Relaxed structures: Al6P3Sb2As

One point defect at a time was put into Al6P3Sb2As: P-on-Sb antisite; As-on-Sb antisite. The perfect cell has 36 atoms. Its lattice was held, and the atoms relaxed.

A neutral P-on-Sb antisite in Al6P3Sb2As (C2), 36-atom cell, relaxed in PBE (VASP):
36
Lattice="4.0892 8.1693 -0.0058 8.169 0.0089 -5.7933 -8.1604 4.0798 -5.7875" pbc="T T T"
Al 0.096 6.109 -10.004
Al 4.123 10.191 -9.947
P 4.078 4.078 -8.663
P 0.024 8.186 -8.722
P 0.035 4.053 -8.635
P 4.097 8.175 -8.609
Al -2.044 8.118 -7.45
Al -2.058 3.991 -7.36
Al 6.141 4.202 -7.357
Al 2.059 3.917 -7.278
Al 2.032 8.259 -7.335
Al 6.132 8.236 -7.217
P 2.021 2.018 -5.787
Sb 6.123 2.081 -5.789
As -6.131 6.131 -5.767
Sb -2.075 6.088 -5.758
Sb 2.053 6.113 -5.787
Sb 10.217 6.142 -5.806
As 6.135 6.174 -5.816
Sb -1.996 10.21 -5.822
As 2.089 10.211 -5.808
Al 0.051 2.062 -4.386
Al 3.938 2.027 -4.303
Al 4.19 6.134 -4.255
Al 8.065 6.15 -4.268
Al -4.201 6.128 -4.191
Al 0.131 10.217 -4.248
Al 0.007 6.135 -4.123
P 4.151 8.226 -2.985
P 0.013 4.04 -2.907
P 4.053 4.054 -2.95
P -0.012 8.21 -2.855
P 8.125 8.184 -2.921
Al 2.098 8.197 -1.673
Al 2.035 0.115 -1.544
Al 2.041 3.995 -1.548

A neutral As-on-Sb antisite in Al6P3Sb2As (C2), 36-atom cell, relaxed in PBE (VASP):
36
Lattice="4.0892 8.1693 -0.0058 8.169 0.0089 -5.7933 -8.1604 4.0798 -5.7875" pbc="T T T"
Al 0.099 6.117 -10.014
Al 4.12 10.192 -9.947
P 0.026 4.064 -8.652
P 4.089 4.089 -8.682
P 0.027 8.188 -8.723
P 4.089 8.167 -8.624
Al -2.052 3.991 -7.352
Al -2.034 8.128 -7.444
Al 2.062 3.968 -7.327
Al 6.133 4.201 -7.35
Al 6.131 8.185 -7.256
Al 2.033 8.266 -7.335
As 2.023 2.02 -5.784
Sb 6.132 2.076 -5.794
As -6.128 6.13 -5.774
Sb -2.067 6.094 -5.765
Sb 2.058 6.124 -5.792
Sb 10.211 6.134 -5.799
As 6.133 6.161 -5.809
Sb -2.001 10.214 -5.817
As 2.075 10.213 -5.805
Al 3.992 2.027 -4.255
Al -0.001 2.062 -4.343
Al 4.189 6.134 -4.254
Al 8.065 6.149 -4.264
Al -4.196 6.132 -4.21
Al 0.122 10.216 -4.249
Al 0.012 6.126 -4.133
P 4.139 8.216 -2.969
P 0.004 4.047 -2.892
P 4.064 4.065 -2.933
P -0.006 8.197 -2.869
P 8.133 8.174 -2.904
Al 2.089 8.183 -1.664
Al 2.032 0.114 -1.542
Al 2.041 3.994 -1.547
